Relaxed structures: BaPd4Ge4

Films of BaPd4Ge4 were cut with (100) or (101) faces. Each has the bulk's composition, and bare surfaces. Indices refer to the conventional cell of the ordered crystal (I4/m). The in-plane lattice was held at the bulk's, and all atoms relaxed.

BaPd4Ge4 (I4/m), relaxed in PBEsol (GPAW):
{"group": "I4/m", "cell": {"a": 8.592, "c": 4.773}, "sites": [["Ba", "2a", 0, 0, 0], ["Ge", "8h", 0.1602, 0.3019, 0.5], ["Pd", "8h", 0.1125, 0.3827, 0]]}

The (100) surface of BaPd4Ge4 (I4/m), 8.6 Å film, relaxed in r2SCAN (VASP):
18
Lattice="8.6556 0 0 0 4.8101 0 0 0 20.7017" pbc="T T F"
Pd 0.455 0 6.79
Ge 1.226 2.405 7.043
Ge 6.685 0 7.175
Pd 7.539 2.405 7.604
Ba 4.283 2.405 8.041
Ge 1.778 0 8.883
Pd 7.927 0 9.369
Pd 1.14 2.405 9.788
Ge 7.324 2.405 10.131
Ge 5.66 0 10.571
Pd 3.188 0 10.914
Pd 5.056 2.405 11.332
Ge 2.55 2.405 11.818
Ba 0.045 0 12.661
Pd 5.445 0 13.098
Ge 6.299 2.405 13.527
Ge 3.101 0 13.659
Pd 3.873 2.405 13.912

The (100) surface of BaPd4Ge4 (I4/m), 8.6 Å film, relaxed in PBEsol (GPAW):
18
Lattice="8.5921 0 0 0 4.7731 0 0 0 20.7017" pbc="T T F"
Pd 0.303 0 6.859
Ge 1.106 2.387 7.065
Ge 6.554 0 7.589
Ba 4.192 2.387 7.883
Pd 7.458 2.387 7.921
Ge 1.843 0 8.765
Pd 8.073 0 9.609
Pd 1.261 2.387 9.794
Ge 5.505 0 10.254
Ge 7.383 2.387 10.447
Pd 3.035 0 10.908
Pd 4.815 2.387 11.093
Ge 2.453 2.387 11.937
Ba 0.104 0 12.818
Pd 5.43 0 12.781
Ge 6.334 2.387 13.113
Ge 3.19 0 13.637
Pd 3.993 2.387 13.842

The (101) surface of BaPd4Ge4 (I4/m), 8.3 Å film, relaxed in r2SCAN (VASP):
18
Lattice="6.576 -0.0002 0 -0.8793 6.5169 0 0 0 20.3661" pbc="T T F"
Ba 0.281 5.686 6.724
Ge 3.592 4.35 6.968
Ge 5.951 2.4 7.108
Pd 4.488 0.383 7.502
Pd 1.75 2.798 7.574
Ge 2.696 1.123 9.035
Pd 4.361 3.016 8.997
Pd 0.133 1.097 9.297
Ge 4.247 5.51 9.39
Ge 5.846 2.913 10.976
Pd 4.262 0.809 11.069
Ge 1.699 0.783 11.332
Pd 5.732 5.407 11.369
Pd 1.766 5.625 12.792
Pd -0.092 1.523 12.864
Ge 4.141 6.022 13.258
Ge -0.076 4.073 13.398
Ba 3.235 2.736 13.642

The (101) surface of BaPd4Ge4 (I4/m), 8.3 Å film, relaxed in PBEsol (GPAW):
18
Lattice="6.5275 0 0 -0.8726 6.4689 0 0 0 20.3661" pbc="T T F"
Ba 0.281 5.601 6.777
Ge 3.582 4.28 6.959
Ge 5.917 2.359 7.105
Pd 4.477 0.342 7.487
Pd 1.763 2.722 7.561
Ge 2.694 1.054 9.028
Pd 4.33 2.954 8.986
Pd 0.126 1.08 9.298
Ge 4.2 5.441 9.417
Ge 5.818 2.92 10.949
Pd 4.237 0.812 11.068
Ge 1.669 0.838 11.338
Pd 5.688 5.407 11.38
Pd 1.728 5.639 12.805
Pd -0.114 1.55 12.88
Ge 4.101 6.002 13.261
Ge -0.092 4.081 13.407
Ba 3.21 2.76 13.589
